Relaxed structures: Ga5P4Sb

Films of Ga5P4Sb with (010) faces were cut to different thicknesses. Each has the bulk's composition, and bare surfaces. Indices refer to the conventional cell of the ordered crystal (Cm). On the cubic axes of the simpler crystal in which P and Sb aren't told apart, (010) is of the type {110}. The in-plane lattice was held at the bulk's, and all atoms relaxed.

Ga5P4Sb (Cm), relaxed in PBEsol:
{"group": "Cm", "cell": {"a": 13.045, "b": 3.938, "c": 9.645, "beta": 119.49}, "sites": [["Ga", "2a", 0.0047, 0, 0.0237], ["Ga", "2a", 0.0969, 0.5, 0.4044], ["Ga", "2a", 0.2169, 0, 0.8037], ["Ga", "2a", 0.2966, 0.5, 0.1946], ["Ga", "2a", 0.3845, 0, 0.5727], ["P", "2a", 0.1037, 0.5, 0.1633], ["P", "2a", 0.1956, 0, 0.5458], ["P", "2a", 0.305, 0.5, 0.9543], ["P", "2a", 0.3948, 0, 0.3365], ["Sb", "2a", 0.0012, 0, 0.751]]}

The (010) surface of Ga5P4Sb (Cm), 3.9 Å film, relaxed in HSE06:
20
Lattice="11.8644 0.0001 0 -2.6473 9.3244 0 0 0 14.9691" pbc="T T F"
Sb 4.158 6.941 5.809
P 2.74 3.122 6.348
P 8.205 1.407 6.361
P 9.458 5.071 6.467
P -1.184 8.752 6.487
Ga 4.396 4.617 7.018
Ga 5.814 8.534 7.094
Ga 3.035 0.985 7.237
Ga -0.86 6.596 7.308
Ga 9.663 2.928 7.364
Ga 2.407 7.59 7.605
Ga 6.396 1.934 7.661
Ga 7.643 5.647 7.733
Ga 1.206 3.872 7.875
Ga 9.004 9.279 7.951
P 4.85 0.409 8.502
P 6.071 4.09 8.482
P 0.949 6.069 8.608
P 7.349 7.784 8.621
Sb -0.451 2.278 9.16

The (010) surface of Ga5P4Sb (Cm), 3.9 Å film, relaxed in PBEsol:
20
Lattice="11.8034 -0.0001 0 -2.6338 9.278 0 0 0 14.9691" pbc="T T F"
Sb 4.144 6.903 5.824
P 2.741 3.105 6.335
P 8.158 1.396 6.357
P 9.405 5.047 6.446
P -1.17 8.707 6.458
Ga 4.374 4.595 7.049
Ga 5.781 8.493 7.121
Ga 3.016 0.98 7.245
Ga -0.862 6.564 7.307
Ga 9.604 2.918 7.366
Ga 2.385 7.557 7.603
Ga 6.356 1.925 7.662
Ga 7.601 5.619 7.724
Ga 1.196 3.854 7.848
Ga 8.958 9.234 7.92
P 4.82 0.408 8.524
P 6.048 4.068 8.511
P 0.939 6.035 8.612
P 7.325 7.744 8.635
Sb -0.441 2.264 9.145

The (010) surface of Ga5P4Sb (Cm), 3.9 Å film, relaxed in r2SCAN:
20
Lattice="11.8378 0.0012 0 -2.6405 9.3048 0 0 0 14.9691" pbc="T T F"
Sb 4.15 6.926 5.807
P 8.19 1.405 6.371
P 2.733 3.114 6.355
P 9.44 5.062 6.478
P -1.183 8.734 6.496
Ga 4.384 4.608 7.017
Ga 5.801 8.516 7.094
Ga 3.026 0.983 7.238
Ga -0.858 6.585 7.313
Ga 9.642 2.924 7.37
Ga 2.403 7.576 7.599
Ga 6.381 1.933 7.656
Ga 7.625 5.636 7.731
Ga 1.203 3.863 7.875
Ga 8.982 9.261 7.952
P 4.841 0.409 8.491
P 6.057 4.082 8.473
P 0.951 6.057 8.599
P 7.332 7.767 8.614
Sb -0.448 2.273 9.162

The (010) surface of Ga5P4Sb (Cm), 5.9 Å film, relaxed in HSE06:
30
Lattice="11.8644 0.0001 0 -2.6473 9.3244 0 0 0 16.9382" pbc="T T F"
Sb 3.91 7.002 6.042
P 7.837 1.452 6.337
P 2.697 3.179 6.335
P -1.255 8.771 6.343
P 9.148 5.246 6.351
Ga 9.51 2.995 6.793
Ga 4.481 4.573 6.83
Ga 5.83 8.592 6.841
Ga 3.101 0.947 6.894
Ga -0.844 6.545 6.891
P 4.779 0.415 8.469
Ga 6.76 1.794 8.469
Sb -0.474 2.275 8.469
Ga 1.705 3.721 8.469
P 6.11 4.096 8.469
Ga 8.025 5.571 8.469
P 0.848 5.981 8.469
Ga 2.757 7.43 8.469
P 7.421 7.897 8.469
Ga -2.356 9.078 8.469
Ga 3.101 0.947 10.045
Ga -0.844 6.545 10.048
Ga 9.51 2.995 10.146
Ga 4.481 4.573 10.109
Ga 5.83 8.592 10.097
P 7.837 1.452 10.601
P 2.697 3.179 10.603
P 9.148 5.246 10.587
P -1.255 8.771 10.595
Sb 3.91 7.002 10.897

The (010) surface of Ga5P4Sb (Cm), 5.9 Å film, relaxed in PBEsol:
30
Lattice="11.8034 -0.0001 0 -2.6338 9.278 0 0 0 16.9382" pbc="T T F"
Sb 3.88 6.971 6.048
P 7.785 1.445 6.333
P 2.671 3.165 6.327
P 9.089 5.228 6.349
P -1.252 8.727 6.334
Ga 9.45 2.985 6.814
Ga 4.452 4.55 6.848
Ga 3.08 0.946 6.909
Ga -0.84 6.51 6.909
Ga 5.797 8.551 6.862
P 4.761 0.414 8.469
Ga 6.739 1.778 8.469
Sb -0.458 2.259 8.469
Ga 1.726 3.702 8.469
P 6.086 4.069 8.469
Ga 7.992 5.537 8.469
P 0.857 5.949 8.469
Ga 2.756 7.393 8.469
P 7.396 7.855 8.469
Ga -2.314 9.016 8.469
Ga 3.08 0.946 10.029
Ga -0.84 6.51 10.03
Ga 9.45 2.985 10.124
Ga 4.452 4.55 10.09
Ga 5.797 8.551 10.076
P 7.785 1.445 10.606
P 2.671 3.165 10.611
P 9.089 5.228 10.589
P -1.252 8.727 10.604
Sb 3.88 6.971 10.89

The (010) surface of Ga5P4Sb (Cm), 5.9 Å film, relaxed in r2SCAN:
30
Lattice="11.8378 0.0012 0 -2.6405 9.3048 0 0 0 16.9382" pbc="T T F"
Sb 3.903 6.988 6.041
P 7.818 1.452 6.341
P 2.693 3.169 6.338
P -1.247 8.751 6.346
P 9.126 5.237 6.355
Ga 9.483 2.993 6.795
Ga 4.471 4.562 6.83
Ga 5.818 8.577 6.844
Ga 3.096 0.944 6.897
Ga -0.841 6.53 6.894
P 4.769 0.414 8.469
Ga 6.743 1.793 8.469
Sb -0.474 2.271 8.469
Ga 1.706 3.712 8.469
P 6.093 4.09 8.469
Ga 8.003 5.56 8.469
P 0.849 5.968 8.469
Ga 2.753 7.415 8.469
P 7.405 7.883 8.469
Ga -2.346 9.057 8.469
Ga 3.096 0.944 10.041
Ga -0.841 6.53 10.044
Ga 9.483 2.993 10.143
Ga 4.471 4.562 10.108
Ga 5.818 8.577 10.094
P 7.818 1.452 10.597
P 2.693 3.169 10.601
P 9.126 5.237 10.583
P -1.247 8.751 10.592
Sb 3.903 6.988 10.897

The (010) surface of Ga5P4Sb (Cm), 7.9 Å film, relaxed in HSE06:
40
Lattice="11.8644 0.0001 0 -2.6473 9.3244 0 0 0 18.9074" pbc="T T F"
Sb 3.939 6.989 5.974
P 2.692 3.208 6.343
P 9.116 5.24 6.327
P -1.247 8.785 6.326
P 7.831 1.429 6.351
Ga 9.467 3.004 6.852
Ga 4.445 4.6 6.949
Ga 5.784 8.577 6.946
Ga 3.039 0.996 7.006
Ga -0.923 6.565 6.965
Ga 2.617 7.493 8.251
Ga -2.451 9.116 8.336
Ga 6.707 1.796 8.406
Ga 1.598 3.791 8.368
Ga 7.97 5.557 8.387
P 4.706 0.463 8.538
Sb -0.538 2.298 8.489
P 6.075 4.091 8.548
P 0.762 6.026 8.488
P 7.394 7.883 8.511
P 8.017 1.364 10.419
P 2.786 3.221 10.397
P 9.315 5.125 10.369
Sb 4.07 6.96 10.418
P -1.181 8.753 10.359
Ga 3.361 0.895 10.521
Ga -0.549 6.459 10.501
Ga 6.207 8.454 10.539
Ga 4.805 4.454 10.572
Ga 9.873 2.83 10.657
Ga 6.332 1.903 11.943
Ga 7.648 5.658 11.901
Ga 1.176 3.915 11.962
Ga 9.053 9.262 11.958
Ga 2.211 7.666 12.055
P 4.507 0.577 12.58
P 6.009 4.123 12.581
P 0.575 6.091 12.557
P 7.3 7.87 12.564
Sb 11.195 2.327 12.934

The (010) surface of Ga5P4Sb (Cm), 7.9 Å film, relaxed in PBEsol:
40
Lattice="11.8034 -0.0001 0 -2.6338 9.278 0 0 0 18.9074" pbc="T T F"
Sb 3.909 6.954 5.991
P 2.672 3.193 6.342
P 9.053 5.225 6.331
P -1.239 8.742 6.317
P 7.779 1.421 6.353
Ga 9.405 2.997 6.874
Ga 3.02 0.993 7.027
Ga 4.416 4.576 6.979
Ga -0.925 6.533 6.986
Ga 5.745 8.537 6.973
Ga 2.608 7.456 8.265
Ga -2.425 9.061 8.331
Ga 6.681 1.782 8.416
Ga 1.608 3.775 8.374
Ga 7.931 5.527 8.397
P 4.688 0.461 8.548
Sb -0.527 2.284 8.486
P 0.764 5.993 8.494
P 7.363 7.842 8.516
P 6.05 4.064 8.562
P -1.168 8.704 10.345
P 7.982 1.354 10.413
P 2.778 3.203 10.391
P 9.273 5.1 10.36
Sb 4.057 6.923 10.421
Ga 3.346 0.888 10.51
Ga -0.538 6.421 10.491
Ga 6.192 8.414 10.534
Ga 9.827 2.817 10.642
Ga 4.794 4.422 10.576
Ga 6.294 1.894 11.922
Ga 1.16 3.898 11.934
Ga 7.605 5.631 11.88
Ga 9.001 9.215 11.928
Ga 2.186 7.636 12.034
P 4.468 0.586 12.576
P 5.98 4.103 12.59
P 0.561 6.06 12.554
P 7.257 7.832 12.566
Sb 11.128 2.315 12.916

The (010) surface of Ga5P4Sb (Cm), 7.9 Å film, relaxed in r2SCAN:
40
Lattice="11.8378 0.0012 0 -2.6405 9.3048 0 0 0 18.9074" pbc="T T F"
Sb 3.928 6.974 5.983
P 9.091 5.234 6.336
P -1.24 8.766 6.331
P 7.809 1.429 6.361
P 2.688 3.198 6.352
Ga 9.439 3.003 6.852
Ga 5.772 8.562 6.946
Ga 3.036 0.992 7.009
Ga 4.437 4.587 6.951
Ga -0.92 6.551 6.965
Ga 2.614 7.477 8.264
Ga -2.443 9.094 8.337
Ga 6.692 1.793 8.415
Ga 1.599 3.784 8.373
Ga 7.95 5.547 8.393
P 4.697 0.461 8.539
Sb -0.536 2.293 8.476
P 6.061 4.082 8.549
P 0.762 6.013 8.484
P 7.378 7.869 8.507
P 8.001 1.361 10.423
P 2.779 3.216 10.4
P 9.295 5.114 10.369
Sb 4.063 6.946 10.431
P -1.178 8.734 10.358
Ga 3.351 0.894 10.514
Ga -0.548 6.445 10.493
Ga 6.198 8.437 10.534
Ga 9.853 2.825 10.643
Ga 4.796 4.442 10.57
Ga 6.319 1.9 11.942
Ga 7.635 5.645 11.898
Ga 1.173 3.909 11.961
Ga 9.036 9.24 11.956
Ga 2.2 7.654 12.056
P 0.57 6.081 12.547
P 4.493 0.581 12.571
P 5.999 4.115 12.576
P 7.287 7.851 12.556
Sb 11.167 2.323 12.924
